Crystal record: HfPtS4 (P1)

HfPtS4 was built from HfPtSe4 (C2/m; itself made from PtSe2 by substitution) by rearranging the Hf and Pt atoms into a pattern of space group P1, then replacing Se by S.

VASP relaxed the cell in r2SCAN+D3(BJ), with PBE PAW potentials (S, Hf_pv, Pt), a 450 eV cutoff, Gaussian smearing of 0.1 eV. That geometry also served for the hybrid HSE06+D3(BJ) (VASP).

Computing times, on virtual CPUs of a shared Intel Xeon server
Method | k-points | One run
r2SCAN+D3(BJ) (VASP) | 3×3×2 | 6 min on 4 CPUs
LC-ωPBE (VASP) | 2×2×1 | 7.1 min on 8 CPUs
HSE06+D3(BJ) (VASP) | 2×2×1 | 5.6 min on 12 CPUs
One run is the wall time to compute the 24-atom cell from scratch, at fixed geometry with those k-points, plus any analysis of its bands, orbitals and charges, which differs between methods.

Spin-orbit coupling is left out of the properties listed below, though the crystal holds Pt. The formation energy's elemental references include the S8 molecule.

The crystal is triclinic (P1). Its primitive cell in POSCAR format:
HfPtS4
1.0
-6.6179 1.7336 -0.1212
-0.0059 6.9228 0.086
-0.6553 -1.8542 -10.8858
S Hf Pt
16 4 4
Direct
0.8808 0.2484 0.8524
0.9018 0.7182 0.8493
0.3703 0.3917 0.9082
0.3463 0.8747 0.8929
0.1546 0.8514 0.5974
0.1347 0.3805 0.6064
0.5966 0.0046 0.6405
0.6243 0.524 0.6577
0.3957 0.9908 0.3534
0.3848 0.5143 0.3484
0.8478 0.1387 0.3914
0.8659 0.661 0.4092
0.6321 0.5969 0.0985
0.6446 0.116 0.1008
0.1117 0.7439 0.1581
0.1001 0.2664 0.1454
0.8791 0.1671 0.6177
0.1253 0.314 0.3737
0.3746 0.9402 0.1211
0.63 0.0355 0.8659
0.8778 0.6979 0.6287
0.1242 0.8273 0.3772
0.3733 0.4306 0.1275
0.6237 0.5656 0.8781

Property | r2SCAN+D3(BJ) | HSE06+D3(BJ)
Band gap (eV) | 1.17 | 1.75
Formation energy (eV/atom) | −1.117 | n/a
Volume per atom (Å³) | 20.70 | n/a
Harmonic-mean electron mass (m_e) | 0.792 | n/a

In r2SCAN+D3(BJ) the gap is indirect; the valence edge is mainly S p; the conduction edge is mainly Pt d and S p. LC-ωPBE typically makes a semiconductor's gap 4.5 eV too wide. The hybrid LC-ωPBE in the program VASP disagrees on the band gap, giving 6.46 eV.